Relaxed structures: MgPb2SnS4

In MgPb2SnS4, a fraction x of the S atoms was replaced by Se. Every composition used one cell of 8 atoms with 4 of these sites, and the atoms and the lattice relaxed.

MgPb2SnS4 (P2/m), relaxed in vdW-DF3-opt1 (Quantum ESPRESSO):
{"group": "P2/m", "cell": {"a": 6.983, "b": 4.027, "c": 7.05, "beta": 109.16}, "sites": [["Mg", "1f", 0, 0.5, 0.5], ["Pb", "1a", 0, 0, 0], ["Pb", "1e", 0.5, 0.5, 0], ["S", "2m", 0.2277, 0, 0.7219], ["S", "2n", 0.2423, 0.5, 0.2693], ["Sn", "1g", 0.5, 0, 0.5]]}

MgPb2SnS4 (P2/m), relaxed in BLYP (VASP):
{"group": "P2/m", "cell": {"a": 7.226, "b": 4.166, "c": 7.256, "beta": 109.18}, "sites": [["Mg", "1f", 0, 0.5, 0.5], ["Pb", "1a", 0, 0, 0], ["Pb", "1e", 0.5, 0.5, 0], ["S", "2m", 0.2274, 0, 0.7227], ["S", "2n", 0.2402, 0.5, 0.2695], ["Sn", "1g", 0.5, 0, 0.5]]}

MgPb2SnS4 (P2/m), relaxed in LC-ωPBE (our DFT code):
{"group": "P2/m", "cell": {"a": 7.028, "b": 4.056, "c": 7.033, "beta": 109.47}, "sites": [["Mg", "1f", 0, 0.5, 0.5], ["Pb", "1a", 0, 0, 0], ["Pb", "1e", 0.5, 0.5, 0], ["S", "2m", 0.2289, 0, 0.7252], ["S", "2n", 0.2409, 0.5, 0.268], ["Sn", "1g", 0.5, 0, 0.5]]}

MgPb2SnSeS3 (Pm), relaxed in PBEsol (our DFT code):
{"group": "Pm", "cell": {"a": 7.033, "b": 4.045, "c": 7.107, "beta": 109.39}, "sites": [["Mg", "1b", 0.9877, 0.5, 0.4896], ["Pb", "1a", 0.9983, 0, 0.0056], ["Pb", "1b", 0.5019, 0.5, 0.0038], ["S", "1a", 0.7753, 0, 0.2823], ["S", "1b", 0.243, 0.5, 0.2648], ["S", "1b", 0.7543, 0.5, 0.7283], ["Se", "1a", 0.2322, 0, 0.7267], ["Sn", "1a", 0.5073, 0, 0.4989]]}

MgPb2SnSeS3 (Pm), relaxed in BLYP (VASP) (doubtful: this method may have relaxed the cell to another structure than the given one):
{"group": "Pm", "cell": {"a": 7.542, "b": 4.148, "c": 7.58, "beta": 111.21}, "sites": [["Mg", "1b", 0.9447, 0.5, 0.5072], ["Pb", "1a", 0.0037, 0, 0.0219], ["Pb", "1b", 0.4827, 0.5, 0.9965], ["S", "1a", 0.8001, 0, 0.2953], ["S", "1b", 0.2659, 0.5, 0.2299], ["S", "1b", 0.7556, 0.5, 0.7217], ["Se", "1a", 0.2354, 0, 0.7216], ["Sn", "1a", 0.5118, 0, 0.5059]]}

MgPb2SnSeS3 (Pm), relaxed in SCAN (VASP):
{"group": "Pm", "cell": {"a": 7.092, "b": 4.071, "c": 7.194, "beta": 109.28}, "sites": [["Mg", "1b", 0.9822, 0.5, 0.4916], ["Pb", "1a", 0.999, 0, 0.0086], ["Pb", "1b", 0.4928, 0.5, 0.0074], ["S", "1a", 0.78, 0, 0.2865], ["S", "1b", 0.2386, 0.5, 0.2543], ["S", "1b", 0.7556, 0.5, 0.7175], ["Se", "1a", 0.2348, 0, 0.7303], ["Sn", "1a", 0.5171, 0, 0.5037]]}

MgPb2SnSeS3 (Pm), relaxed in HSE06 (our DFT code):
{"group": "Pm", "cell": {"a": 7.193, "b": 4.061, "c": 7.289, "beta": 110.29}, "sites": [["Mg", "1b", 0.9682, 0.5, 0.5072], ["Pb", "1a", 0.0029, 0, 0.0089], ["Pb", "1b", 0.4919, 0.5, 0.0069], ["S", "1a", 0.7824, 0, 0.2897], ["S", "1b", 0.2553, 0.5, 0.2409], ["S", "1b", 0.7541, 0.5, 0.7205], ["Se", "1a", 0.229, 0, 0.7251], ["Sn", "1a", 0.5162, 0, 0.5006]]}

MgPb2SnSe2S2 (P2/m), unstable to distortion according to a learned potential, relaxed in PBEsol (our DFT code):
{"group": "P2/m", "cell": {"a": 7.071, "b": 4.114, "c": 7.147, "beta": 108.71}, "sites": [["Mg", "1f", 0, 0.5, 0.5], ["Pb", "1a", 0, 0, 0], ["Pb", "1e", 0.5, 0.5, 0], ["S", "2m", 0.2315, 0, 0.7248], ["Se", "2n", 0.243, 0.5, 0.2689], ["Sn", "1g", 0.5, 0, 0.5]]}

MgPb2SnSe2S2 (P2/m), unstable to distortion according to a learned potential, relaxed in vdW-DF3-opt1 (Quantum ESPRESSO):
{"group": "P2/m", "cell": {"a": 7.105, "b": 4.125, "c": 7.172, "beta": 108.68}, "sites": [["Mg", "1f", 0, 0.5, 0.5], ["Pb", "1a", 0, 0, 0], ["Pb", "1e", 0.5, 0.5, 0], ["S", "2m", 0.2299, 0, 0.7241], ["Se", "2n", 0.2419, 0.5, 0.2688], ["Sn", "1g", 0.5, 0, 0.5]]}

MgPb2SnSe2S2 (P2/m), unstable to distortion according to a learned potential, relaxed in BLYP (VASP):
{"group": "P2/m", "cell": {"a": 7.347, "b": 4.283, "c": 7.38, "beta": 108.52}, "sites": [["Mg", "1f", 0, 0.5, 0.5], ["Pb", "1a", 0, 0, 0], ["Pb", "1e", 0.5, 0.5, 0], ["S", "2m", 0.2316, 0, 0.7268], ["Se", "2n", 0.2387, 0.5, 0.2706], ["Sn", "1g", 0.5, 0, 0.5]]}

MgPb2SnSe2S2 (P2/m), unstable to distortion according to a learned potential, relaxed in SCAN (VASP):
{"group": "P2/m", "cell": {"a": 7.131, "b": 4.138, "c": 7.185, "beta": 108.67}, "sites": [["Mg", "1f", 0, 0.5, 0.5], ["Pb", "1a", 0, 0, 0], ["Pb", "1e", 0.5, 0.5, 0], ["S", "2m", 0.2304, 0, 0.7244], ["Se", "2n", 0.2419, 0.5, 0.2693], ["Sn", "1g", 0.5, 0, 0.5]]}

MgPb2SnSe2S2 (P2/m), unstable to distortion according to a learned potential, relaxed in LC-ωPBE (our DFT code):
{"group": "P2/m", "cell": {"a": 7.121, "b": 4.157, "c": 7.138, "beta": 108.86}, "sites": [["Mg", "1f", 0, 0.5, 0.5], ["Pb", "1a", 0, 0, 0], ["Pb", "1e", 0.5, 0.5, 0], ["S", "2m", 0.2332, 0, 0.729], ["Se", "2n", 0.2397, 0.5, 0.2692], ["Sn", "1g", 0.5, 0, 0.5]]}

MgPb2SnSe2S2 (P2/m), unstable to distortion according to a learned potential, relaxed in HSE06 (our DFT code):
{"group": "P2/m", "cell": {"a": 7.147, "b": 4.171, "c": 7.189, "beta": 108.75}, "sites": [["Mg", "1f", 0, 0.5, 0.5], ["Pb", "1a", 0, 0, 0], ["Pb", "1e", 0.5, 0.5, 0], ["S", "2m", 0.2322, 0, 0.7267], ["Se", "2n", 0.2408, 0.5, 0.2699], ["Sn", "1g", 0.5, 0, 0.5]]}

MgPb2SnSe3S (Pm), relaxed in PBEsol (our DFT code):
{"group": "Pm", "cell": {"a": 7.146, "b": 4.141, "c": 7.228, "beta": 108.71}, "sites": [["Mg", "1b", 0.9793, 0.5, 0.4794], ["Pb", "1a", 0.9983, 0, 0.0077], ["Pb", "1b", 0.4945, 0.5, 0.9936], ["S", "1a", 0.7767, 0, 0.285], ["Se", "1a", 0.2374, 0, 0.7331], ["Se", "1b", 0.2453, 0.5, 0.2703], ["Se", "1b", 0.7591, 0.5, 0.7332], ["Sn", "1a", 0.5095, 0, 0.4978]]}

MgPb2SnSe3S (Pm), relaxed in SCAN (VASP):
{"group": "Pm", "cell": {"a": 7.205, "b": 4.169, "c": 7.321, "beta": 108.01}, "sites": [["Mg", "1b", 0.9694, 0.5, 0.4686], ["Pb", "1a", 0.0005, 0, 0.0107], ["Pb", "1b", 0.4861, 0.5, 0.9829], ["S", "1a", 0.7831, 0, 0.2962], ["Se", "1a", 0.2422, 0, 0.7439], ["Se", "1b", 0.2413, 0.5, 0.2705], ["Se", "1b", 0.7603, 0.5, 0.7303], ["Sn", "1a", 0.5171, 0, 0.4969]]}

MgPb2SnSe3S (Pm), relaxed in HSE06 (our DFT code):
{"group": "Pm", "cell": {"a": 7.234, "b": 4.189, "c": 7.327, "beta": 107.91}, "sites": [["Mg", "1b", 0.9664, 0.5, 0.466], ["Pb", "1a", 0.0019, 0, 0.0125], ["Pb", "1b", 0.4841, 0.5, 0.9815], ["S", "1a", 0.783, 0, 0.2944], ["Se", "1a", 0.2446, 0, 0.7449], ["Se", "1b", 0.2406, 0.5, 0.2714], ["Se", "1b", 0.7616, 0.5, 0.7306], ["Sn", "1a", 0.5178, 0, 0.4986]]}

MgPb2SnSe4 (P2/m), relaxed in vdW-DF3-opt1 (Quantum ESPRESSO):
{"group": "P2/m", "cell": {"a": 7.254, "b": 4.188, "c": 7.313, "beta": 109.25}, "sites": [["Mg", "1f", 0, 0.5, 0.5], ["Pb", "1a", 0, 0, 0], ["Pb", "1e", 0.5, 0.5, 0], ["Se", "2m", 0.2296, 0, 0.7243], ["Se", "2n", 0.2433, 0.5, 0.2672], ["Sn", "1g", 0.5, 0, 0.5]]}

MgPb2SnSe4 (P2/m), relaxed in BLYP (VASP):
{"group": "P2/m", "cell": {"a": 7.521, "b": 4.337, "c": 7.55, "beta": 109.26}, "sites": [["Mg", "1f", 0, 0.5, 0.5], ["Pb", "1a", 0, 0, 0], ["Pb", "1e", 0.5, 0.5, 0], ["Se", "2m", 0.2288, 0, 0.7244], ["Se", "2n", 0.2415, 0.5, 0.2675], ["Sn", "1g", 0.5, 0, 0.5]]}

MgPb2SnSe4 (P2/m), relaxed in SCAN (VASP):
{"group": "P2/m", "cell": {"a": 7.282, "b": 4.197, "c": 7.332, "beta": 109.21}, "sites": [["Mg", "1f", 0, 0.5, 0.5], ["Pb", "1a", 0, 0, 0], ["Pb", "1e", 0.5, 0.5, 0], ["Se", "2m", 0.2299, 0, 0.7248], ["Se", "2n", 0.2434, 0.5, 0.2677], ["Sn", "1g", 0.5, 0, 0.5]]}

MgPb2SnSe4 (P2/m), relaxed in LC-ωPBE (our DFT code):
{"group": "P2/m", "cell": {"a": 7.258, "b": 4.204, "c": 7.284, "beta": 109.54}, "sites": [["Mg", "1f", 0, 0.5, 0.5], ["Pb", "1a", 0, 0, 0], ["Pb", "1e", 0.5, 0.5, 0], ["Se", "2m", 0.2306, 0, 0.7265], ["Se", "2n", 0.2426, 0.5, 0.2663], ["Sn", "1g", 0.5, 0, 0.5]]}
